Relaxed structures: Y3SbTe2

In Y3SbTe2, every Te atom was replaced by S or Se. Each began in the structure of Y3SbTe2, and the atoms and the lattice relaxed within its symmetry.

Y3SbTe2 (Immm), relaxed in PBEsol (our DFT code):
{"group": "Immm", "cell": {"a": 4.313, "b": 6.086, "c": 12.94}, "sites": [["Sb", "2d", 0, 0.5, 0], ["Te", "4j", 0, 0.5, 0.3313], ["Y", "2a", 0, 0, 0], ["Y", "4i", 0, 0, 0.3392]]}

Y3SbTe2 (Immm), relaxed in r2SCAN+D3(BJ) (our DFT code):
{"group": "Immm", "cell": {"a": 4.347, "b": 6.134, "c": 13.065}, "sites": [["Sb", "2d", 0, 0.5, 0], ["Te", "4j", 0, 0.5, 0.331], ["Y", "2a", 0, 0, 0], ["Y", "4i", 0, 0, 0.3405]]}

Y3SbTe2 (Immm), relaxed in HSEsol (our DFT code):
{"group": "Immm", "cell": {"a": 4.31, "b": 6.094, "c": 12.956}, "sites": [["Sb", "2d", 0, 0.5, 0], ["Te", "4j", 0, 0.5, 0.331], ["Y", "2a", 0, 0, 0], ["Y", "4i", 0, 0, 0.3399]]}

Y3SbTe2 (Immm), relaxed in HSE06 (our DFT code):
{"group": "Immm", "cell": {"a": 4.351, "b": 6.148, "c": 13.084}, "sites": [["Sb", "2d", 0, 0.5, 0], ["Te", "4j", 0, 0.5, 0.3308], ["Y", "2a", 0, 0, 0], ["Y", "4i", 0, 0, 0.3407]]}

Y3SbTe2 (Immm), relaxed in LDA (SIESTA):
{"group": "Immm", "cell": {"a": 4.277, "b": 6.034, "c": 12.82}, "sites": [["Sb", "2d", 0, 0.5, 0], ["Te", "4j", 0, 0.5, 0.3316], ["Y", "2a", 0, 0, 0], ["Y", "4i", 0, 0, 0.3388]]}

Y3SbS2 (Immm), relaxed in PBEsol (our DFT code):
{"group": "Immm", "cell": {"a": 4.012, "b": 5.748, "c": 12.039}, "sites": [["S", "4j", 0, 0.5, 0.337], ["Sb", "2d", 0, 0.5, 0], ["Y", "2a", 0, 0, 0], ["Y", "4i", 0, 0, 0.3174]]}

Y3SbS2 (Immm), relaxed in r2SCAN+D3(BJ) (our DFT code):
{"group": "Immm", "cell": {"a": 4.047, "b": 5.792, "c": 12.13}, "sites": [["S", "4j", 0, 0.5, 0.3362], ["Sb", "2d", 0, 0.5, 0], ["Y", "2a", 0, 0, 0], ["Y", "4i", 0, 0, 0.3188]]}

Y3SbS2 (Immm), relaxed in HSEsol (our DFT code):
{"group": "Immm", "cell": {"a": 4.015, "b": 5.757, "c": 12.036}, "sites": [["S", "4j", 0, 0.5, 0.3366], ["Sb", "2d", 0, 0.5, 0], ["Y", "2a", 0, 0, 0], ["Y", "4i", 0, 0, 0.3183]]}

Y3SbS2 (Immm), relaxed in HSE06 (our DFT code):
{"group": "Immm", "cell": {"a": 4.052, "b": 5.81, "c": 12.138}, "sites": [["S", "4j", 0, 0.5, 0.3362], ["Sb", "2d", 0, 0.5, 0], ["Y", "2a", 0, 0, 0], ["Y", "4i", 0, 0, 0.3187]]}

Y3SbSe2 (Immm), relaxed in PBEsol (our DFT code):
{"group": "Immm", "cell": {"a": 4.134, "b": 5.859, "c": 12.35}, "sites": [["Sb", "2d", 0, 0.5, 0], ["Se", "4j", 0, 0.5, 0.3357], ["Y", "2a", 0, 0, 0], ["Y", "4i", 0, 0, 0.3248]]}

Y3SbSe2 (Immm), relaxed in r2SCAN+D3(BJ) (our DFT code):
{"group": "Immm", "cell": {"a": 4.164, "b": 5.903, "c": 12.453}, "sites": [["Sb", "2d", 0, 0.5, 0], ["Se", "4j", 0, 0.5, 0.335], ["Y", "2a", 0, 0, 0], ["Y", "4i", 0, 0, 0.3263]]}

Y3SbSe2 (Immm), relaxed in HSEsol (our DFT code):
{"group": "Immm", "cell": {"a": 4.132, "b": 5.869, "c": 12.352}, "sites": [["Sb", "2d", 0, 0.5, 0], ["Se", "4j", 0, 0.5, 0.3354], ["Y", "2a", 0, 0, 0], ["Y", "4i", 0, 0, 0.3258]]}

Y3SbSe2 (Immm), relaxed in HSE06 (our DFT code):
{"group": "Immm", "cell": {"a": 4.171, "b": 5.923, "c": 12.464}, "sites": [["Sb", "2d", 0, 0.5, 0], ["Se", "4j", 0, 0.5, 0.3351], ["Y", "2a", 0, 0, 0], ["Y", "4i", 0, 0, 0.3264]]}

Y3SbSe2 (Immm), relaxed in LDA (SIESTA):
{"group": "Immm", "cell": {"a": 4.11, "b": 5.815, "c": 12.252}, "sites": [["Sb", "2d", 0, 0.5, 0], ["Se", "4j", 0, 0.5, 0.3358], ["Y", "2a", 0, 0, 0], ["Y", "4i", 0, 0, 0.3254]]}

Y3SbSe2 (Immm), held on the lattice of Y3SbTe2, relaxed in r2SCAN (our DFT code):
{"group": "Immm", "cell": {"a": 4.373, "b": 6.168, "c": 13.146}, "sites": [["Sb", "2d", 0, 0.5, 0], ["Se", "4j", 0, 0.5, 0.333], ["Y", "2a", 0, 0, 0], ["Y", "4i", 0, 0, 0.3305]]}

Y3SbSe2 (Immm), held on the lattice of Y3SbTe2, relaxed in PBEsol (our DFT code):
{"group": "Immm", "cell": {"a": 4.313, "b": 6.086, "c": 12.94}, "sites": [["Sb", "2d", 0, 0.5, 0], ["Se", "4j", 0, 0.5, 0.3341], ["Y", "2a", 0, 0, 0], ["Y", "4i", 0, 0, 0.3275]]}

Y3SbSe2 (Immm), held on the lattice of Y3SbTe2, relaxed in r2SCAN+D3(BJ) (our DFT code):
{"group": "Immm", "cell": {"a": 4.347, "b": 6.134, "c": 13.065}, "sites": [["Sb", "2d", 0, 0.5, 0], ["Se", "4j", 0, 0.5, 0.3332], ["Y", "2a", 0, 0, 0], ["Y", "4i", 0, 0, 0.3298]]}

Y3SbSe2 (Immm), held on the lattice of Y3SbTe2, relaxed in HSEsol (our DFT code):
{"group": "Immm", "cell": {"a": 4.31, "b": 6.094, "c": 12.956}, "sites": [["Sb", "2d", 0, 0.5, 0], ["Se", "4j", 0, 0.5, 0.3337], ["Y", "2a", 0, 0, 0], ["Y", "4i", 0, 0, 0.3289]]}

Y3SbSe2 (Immm), held on the lattice of Y3SbTe2, relaxed in HSE06 (our DFT code):
{"group": "Immm", "cell": {"a": 4.353, "b": 6.148, "c": 13.08}, "sites": [["Sb", "2d", 0, 0.5, 0], ["Se", "4j", 0, 0.5, 0.3333], ["Y", "2a", 0, 0, 0], ["Y", "4i", 0, 0, 0.3299]]}
